Relaxed structures: Cd4SSeTe2

Shear strain was applied to Cd4SSeTe2 between [001] and [100]. The strain is the decrease of the right angle between them, in hundredths of a radian. Only the atoms relaxed in the strained cells.

Cd4SSeTe2 (P-42m), relaxed in HSE06 (our DFT code):
{"group": "P-42m", "cell": {"a": 6.295, "c": 6.275}, "sites": [["Cd", "4n", 0.2561, 0.2561, 0.7733], ["S", "1d", 0.5, 0.5, 0], ["Se", "1a", 0, 0, 0], ["Te", "2f", 0, 0.5, 0.5]]}

Cd4SSeTe2 (P-42m), +2.25% shear strain between [001] and [100], relaxed in HSE06 (our DFT code):
{"group": "P2", "cell": {"a": 6.275, "b": 6.295, "c": 6.296, "beta": 91.29}, "sites": [["Cd", "2e", 0.2261, 0.2584, 0.2581], ["Cd", "2e", 0.2273, 0.7462, 0.7459], ["S", "1b", 0, 0.4997, 0.5], ["Se", "1a", 0, 0.9991, 0], ["Te", "1c", 0.5, 0.4954, 0], ["Te", "1d", 0.5, 0.9966, 0.5]]}

Cd4SSeTe2 (P-42m), +2.25% shear strain between [001] and [100], relaxed in PBEsol (our DFT code):
{"group": "P2", "cell": {"a": 6.203, "b": 6.229, "c": 6.23, "beta": 91.29}, "sites": [["Cd", "2e", 0.2255, 0.2588, 0.2588], ["Cd", "2e", 0.227, 0.7461, 0.7462], ["S", "1b", 0, 0.5002, 0.5], ["Se", "1a", 0, 0.9993, 0], ["Te", "1c", 0.5, 0.4946, 0], ["Te", "1d", 0.5, 0.9963, 0.5]]}

Cd4SSeTe2 (P-42m), +2.25% shear strain between [001] and [100], relaxed in r2SCAN (our DFT code):
{"group": "P2", "cell": {"a": 6.255, "b": 6.294, "c": 6.295, "beta": 91.29}, "sites": [["Cd", "2e", 0.2254, 0.2585, 0.2584], ["Cd", "2e", 0.2268, 0.7462, 0.7462], ["S", "1b", 0, 0.5, 0.5], ["Se", "1a", 0, 0.9991, 0], ["Te", "1c", 0.5, 0.4949, 0], ["Te", "1d", 0.5, 0.9964, 0.5]]}

Cd4SSeTe2 (P-42m), +2.25% shear strain between [001] and [100], relaxed in LDA (CP2K):
{"group": "P2", "cell": {"a": 6.166, "b": 6.193, "c": 6.194, "beta": 91.29}, "sites": [["Cd", "2e", 0.2257, 0.2583, 0.2587], ["Cd", "2e", 0.2272, 0.7465, 0.747], ["S", "1b", 0, 0.5005, 0.5], ["Se", "1a", 0, 0.9996, 0], ["Te", "1c", 0.5, 0.4943, 0], ["Te", "1d", 0.5, 0.996, 0.5]]}

Cd4SSeTe2 (P-42m), +4.5% shear strain between [001] and [100], relaxed in HSE06 (our DFT code):
{"group": "P2", "cell": {"a": 6.276, "b": 6.295, "c": 6.297, "beta": 92.58}, "sites": [["Cd", "2e", 0.2257, 0.2607, 0.2601], ["Cd", "2e", 0.2278, 0.7485, 0.7479], ["S", "1b", 0, 0.4994, 0.5], ["Se", "1a", 0, 0.9982, 0], ["Te", "1c", 0.5, 0.4909, 0], ["Te", "1d", 0.5, 0.9932, 0.5]]}

Cd4SSeTe2 (P-42m), +4.5% shear strain between [001] and [100], relaxed in PBEsol (our DFT code):
{"group": "P2", "cell": {"a": 6.204, "b": 6.229, "c": 6.231, "beta": 92.58}, "sites": [["Cd", "2e", 0.2249, 0.2612, 0.2614], ["Cd", "2e", 0.2279, 0.7485, 0.7488], ["S", "1b", 0, 0.5004, 0.5], ["Se", "1a", 0, 0.9986, 0], ["Te", "1c", 0.5, 0.4892, 0], ["Te", "1d", 0.5, 0.9925, 0.5]]}

Cd4SSeTe2 (P-42m), +4.5% shear strain between [001] and [100], relaxed in r2SCAN (our DFT code):
{"group": "P2", "cell": {"a": 6.257, "b": 6.294, "c": 6.296, "beta": 92.58}, "sites": [["Cd", "2e", 0.2249, 0.2609, 0.2607], ["Cd", "2e", 0.2275, 0.7486, 0.7485], ["S", "1b", 0, 0.4999, 0.5], ["Se", "1a", 0, 0.9984, 0], ["Te", "1c", 0.5, 0.4899, 0], ["Te", "1d", 0.5, 0.9927, 0.5]]}

Cd4SSeTe2 (P-42m), +4.5% shear strain between [001] and [100], relaxed in LDA (CP2K):
{"group": "P2", "cell": {"a": 6.168, "b": 6.193, "c": 6.195, "beta": 92.58}, "sites": [["Cd", "2e", 0.2252, 0.2607, 0.2614], ["Cd", "2e", 0.2281, 0.7489, 0.7498], ["S", "1b", 0, 0.5009, 0.5], ["Se", "1a", 0, 0.9991, 0], ["Te", "1c", 0.5, 0.4887, 0], ["Te", "1d", 0.5, 0.992, 0.5]]}

Cd4SSeTe2 (P-42m), +6.75% shear strain between [001] and [100], relaxed in HSE06 (our DFT code):
{"group": "P2", "cell": {"a": 6.278, "b": 6.295, "c": 6.299, "beta": 93.87}, "sites": [["Cd", "2e", 0.2252, 0.263, 0.262], ["Cd", "2e", 0.2286, 0.7507, 0.7498], ["S", "1b", 0, 0.4991, 0.5], ["Se", "1a", 0, 0.9972, 0], ["Te", "1c", 0.5, 0.4863, 0], ["Te", "1d", 0.5, 0.99, 0.5]]}

Cd4SSeTe2 (P-42m), +6.75% shear strain between [001] and [100], relaxed in PBEsol (our DFT code):
{"group": "P2", "cell": {"a": 6.206, "b": 6.229, "c": 6.233, "beta": 93.87}, "sites": [["Cd", "2e", 0.2243, 0.2636, 0.2638], ["Cd", "2e", 0.2288, 0.7508, 0.7513], ["S", "1b", 0, 0.5005, 0.5], ["Se", "1a", 0, 0.9979, 0], ["Te", "1c", 0.5, 0.4839, 0], ["Te", "1d", 0.5, 0.9888, 0.5]]}

Cd4SSeTe2 (P-42m), +6.75% shear strain between [001] and [100], relaxed in r2SCAN (our DFT code):
{"group": "P2", "cell": {"a": 6.259, "b": 6.294, "c": 6.298, "beta": 93.87}, "sites": [["Cd", "2e", 0.2244, 0.2633, 0.2629], ["Cd", "2e", 0.2284, 0.751, 0.7508], ["S", "1b", 0, 0.4998, 0.5], ["Se", "1a", 0, 0.9975, 0], ["Te", "1c", 0.5, 0.485, 0], ["Te", "1d", 0.5, 0.9893, 0.5]]}

Cd4SSeTe2 (P-42m), +6.75% shear strain between [001] and [100], relaxed in LDA (CP2K):
{"group": "P2", "cell": {"a": 6.169, "b": 6.193, "c": 6.197, "beta": 93.87}, "sites": [["Cd", "2e", 0.2246, 0.2631, 0.264], ["Cd", "2e", 0.2291, 0.7513, 0.7525], ["S", "1b", 0, 0.5012, 0.5], ["Se", "1a", 0, 0.9986, 0], ["Te", "1c", 0.5, 0.4832, 0], ["Te", "1d", 0.5, 0.9881, 0.5]]}
